Magnetic moments of LuCr5Al7 (Imm2)

The starting structure is that of LuFe5Al7 (Imm2), with Fe replaced by Cr.

Method
VASP relaxed the atoms and the lattice in PBE, with PBE PAW potentials (Al, Cr_pv, Lu_3), a 520 eV cutoff, Gaussian smearing of 0.1 eV and 6×6×6 k-points along the computed cell's own vectors. The spins are collinear and spin–orbit coupling is left out, so no moment has an orbital part. An atom's moment is the part within a sphere round it, so the atoms' moments needn't add up to the cell's. In a test, a search of spin orders like the one below ended with antiparallel spins for three in four known antiferromagnets, and with parallel ones for seven in eight ferromagnets.

Computing times, on virtual CPUs of a shared Intel Xeon server
Method | k-points | Work | Runs | Total CPU time
PBE (VASP) | 6×6×6 | 1 cell of 13 atoms, relaxed | 7 | 15 h
A total includes any relaxation, mostly from another method's geometry, and further runs for band edges, spin states, other properties or references, whose cells and meshes can differ.

The PBE formation energy is against the pure elements, each relaxed by the same method, and has no fitted corrections. In a test on known compounds, such values lay typically 0.05 eV per atom from measured enthalpies, and over 0.18 in one case of ten. It doesn't show whether the crystal is stable against other compounds.

Structure
The crystal is orthorhombic, Imm2 (No. 44), with a = 5.048 Å, b = 8.723 Å, c = 8.819 Å. These and the sites are of the conventional cell, and the computed one has 13 atoms.

Element | Site | Position | Spin moment in PBE (μB)
Al | 2a | 0, 0, 0.6695 | 0.00
Al | 2a | 0, 0, 0.3339 | 0.00
Al | 4d | 0, 0.3395, 0.9949 | 0.00
Al | 2b | 0, 1/2, 0.2708 | 0.00
Al | 4d | 0, 0.2931, 0.5007 | 0.00
Cr | 8e | 0.2485, 0.2451, 0.2468 | 0.01
Cr | 2b | 1/2, 0, 0.2394 | −0.01
Lu | 2a | 0, 0, 0.0068 | 0.00

Results
Net spin moment of the 13-atom cell: PBE gives 0.01 μB
Formation energy: PBE gives −0.176 eV/atom
Volume: PBE gives 14.94 Å³ per atom

In PBE the state given has no atom with a moment of 0.1 μB or more, and no gap or one of under 0.1 eV. Its spins started with sizes of 3 μB on Cr. The crystal was first relaxed from a start with parallel spins, and two other patterns of signs were then tried at that geometry. The first state is the one given. The nearest other had no atom with a moment of 0.1 μB or more, with a net moment of 0.00 μB for this cell, and lay within 1 meV per atom of Cr of it, above or below. So small a difference leaves the true order open. The relaxation kept the symmetry of the atoms and their starting spins. Any distortions of under 0.02 Å were then averaged out.